Crystal record: In2Ga6Se7S (P3m1)

The starting structure is that of GaSe (P6_3mc), with 1/4 of the Ga replaced by In and 1/8 of the Se replaced by S in one ordered arrangement.

Structure relaxed by r2SCAN+D3(BJ) in our DFT code. Relaxed separately: the hybrid HSE06+D3(BJ) (our DFT code) and rVV10 (our DFT code).

Computing times, on virtual CPUs of a shared AMD EPYC server
Method | k-points | One run
r2SCAN+D3(BJ) (our DFT code) | 8×8×1 | 1.7 min on 1 CPU
rVV10 (our DFT code) | 8×8×1 | 60 s on 1 CPU
r2SCAN-L (VASP) | 8×8×1 | not given
r2SCAN+D4 (VASP) | 8×8×1 | not given
CAM-B3LYP (our DFT code) | 5×5×1 | 2.3 min on 2 CPUs
HSE06+D3(BJ) (our DFT code) | 4×4×1 | 91 s on 2 CPUs
One run is the wall time to compute the 16-atom cell from scratch, at fixed geometry with those k-points, plus any analysis of its bands, orbitals and charges, which differs between methods. Semilocal runs correct the energies, forces and stresses of HSE06+D3(BJ) (our DFT code) for a coarse k-mesh, and a single run's time leaves them out.

The formation energy's elemental references include the S8 molecule. HSE06+D3(BJ) (our DFT code): In tests on layered crystals, this functional made a layer's own lattice about 1% too small, and put the layers about 3% too close. The HSE06+D3(BJ) k-mesh is coarse, which can put its gap about 0.05 eV off.

Property | r2SCAN+D3(BJ) | HSE06+D3(BJ) | rVV10
Band gap (eV) | 1.20 | 1.56 | 0.19
Formation energy (eV/atom) | −0.669 | −0.646 | −0.538
Volume per atom (Å³) | 25.38 | 24.35 | 26.51
Bulk modulus (GPa) | n/a | 36 | 30
Harmonic-mean electron mass (m_e) | 0.165 | 0.157 | n/a

In r2SCAN+D3(BJ) the gap is direct; the valence edge is mainly Se p. CAM-B3LYP typically makes a semiconductor's gap 2.5 eV too wide. The hybrid CAM-B3LYP in our DFT code disagrees on the band gap, giving 3.97 eV.

At 0 K, r2SCAN+D3(BJ) finds no imaginary vibration at the zone centre.

The crystal is trigonal (P3m1). Its primitive cell in fractional coordinates:
a, b, c = 3.793, 3.793, 32.587 Å; α, β, γ = 90°, 90°, 120°
S 0 0 0.0703
Ga 0.3333 0.6667 0.537
Ga 0.3333 0.6667 0.0408
Ga 0.6667 0.3333 0.291
Ga 0 0 0.7949
Ga 0.3333 0.6667 0.966
Ga 0.3333 0.6667 0.4623
Se 0.3333 0.6667 0.6722
Se 0 0 0.9311
Se 0.3333 0.6667 0.3261
Se 0.3333 0.6667 0.1683
Se 0.6667 0.3333 0.5718
Se 0.3333 0.6667 0.83
Se 0.6667 0.3333 0.4274
In 0.6667 0.3333 0.2109
In 0 0 0.7149